Relaxed structures: ZrO2

In ZrO2, every Zr atom was replaced by Ti or Sn. Each began in the structure of ZrO2, and the atoms and the lattice relaxed within its symmetry.

ZrO2 (I41/amd), relaxed in vdW-DF2 (SIESTA):
{"group": "I4_1/amd", "origin": 2, "cell": {"a": 4.093, "c": 10.944}, "sites": [["O", "8e", 0, 0.25, 0.0762], ["Zr", "4a", 0, 0.25, 0.875]]}

SnO2 (I41/amd), relaxed in PBE (ABINIT):
{"group": "I4_1/amd", "origin": 2, "cell": {"a": 4.046, "c": 10.36}, "sites": [["O", "8e", 0, 0.25, 0.0773], ["Sn", "4a", 0, 0.25, 0.875]]}

SnO2 (I41/amd), relaxed in vdW-DF2 (SIESTA):
{"group": "I4_1/amd", "origin": 2, "cell": {"a": 4.159, "c": 10.683}, "sites": [["O", "8e", 0, 0.25, 0.0764], ["Sn", "4a", 0, 0.25, 0.875]]}

SnO2 (I41/amd), held on the lattice of ZrO2, relaxed in vdW-DF2 (SIESTA):
{"group": "I4_1/amd", "origin": 2, "cell": {"a": 4.092, "c": 10.948}, "sites": [["O", "8e", 0, 0.25, 0.0739], ["Sn", "4a", 0, 0.25, 0.875]]}
